Crystal record: AuHg3SO (Pmm2)

This crystal was built from InCu3O2 (Pmma; itself made from Cu2O by substitution) by replacing Cu by Hg, then replacing In by Tl, then replacing Tl by Au, then replacing 50% of the O by S in an ordered pattern.

The geometry is from PBE+D3(BJ) (Quantum ESPRESSO, 40 Ry cutoff) under symmetry constraints.

Computing times, on virtual CPUs of a shared server
Method | k-points | One run
PBE+D3(BJ) (Quantum ESPRESSO) | 5×5×7 | 2.5 min on 8 CPUs
rSCAN (VASP) | 5×5×7 | not given
One run is the wall time to compute the 12-atom cell from scratch, at fixed geometry with those k-points, plus any analysis of its bands, orbitals and charges, which differs between methods.

A machine-learned potential finds that this structure, once disturbed, distorts and gains at least 29 meV per atom. The density of states is a broadened average over interpolated bands, and can be 20% or more from the value at the Fermi level itself. The orbitals' densities at the program's own Fermi level add up to more than the PBE+D3(BJ) density of states. Two such values in three are over 10% too low, and some by half. The formation energy's elemental references include the S8 molecule.

The crystal is orthorhombic, Pmm2 (No. 25), with a = 6.720 Å, b = 7.649 Å, c = 5.022 Å. Its sites are S 1d (1/2, 1/2, 0.782), 1a (0, 0, 0.243); O 1c (1/2, 0, 0.803), 1b (0, 1/2, 0.177); Hg 2f (0.236, 1/2, 0.458), 2h (1/2, 0.224, 0.157), 2g (0, 0.250, 0.846); Au 2e (0.264, 0, 0.535).

Property | PBE+D3(BJ)
Formation energy (eV/atom) | −0.021
Volume per atom (Å³) | 21.52
Density of states within 0.4 eV of E_F (states/eV per atom) | 0.37

It has no band gap in PBE+D3(BJ). Local-orbital LDA in the program SIESTA disagrees on the volume per atom, giving 18.79 Å³.